Relaxed structures: GdFe2

In GdFe2, every Fe atom was replaced by Mg, Ru or Pt. Each began in the structure of GdFe2, and the atoms and the lattice relaxed within its symmetry.

GdPt2 (Fd-3m), spin-polarized, relaxed in PBEsol (VASP):
{"group": "Fd-3m", "origin": 2, "cell": {"a": 7.613}, "sites": [["Gd", "8b", 0.125, 0.125, 0.625], ["Pt", "16c", 0, 0, 0]]}
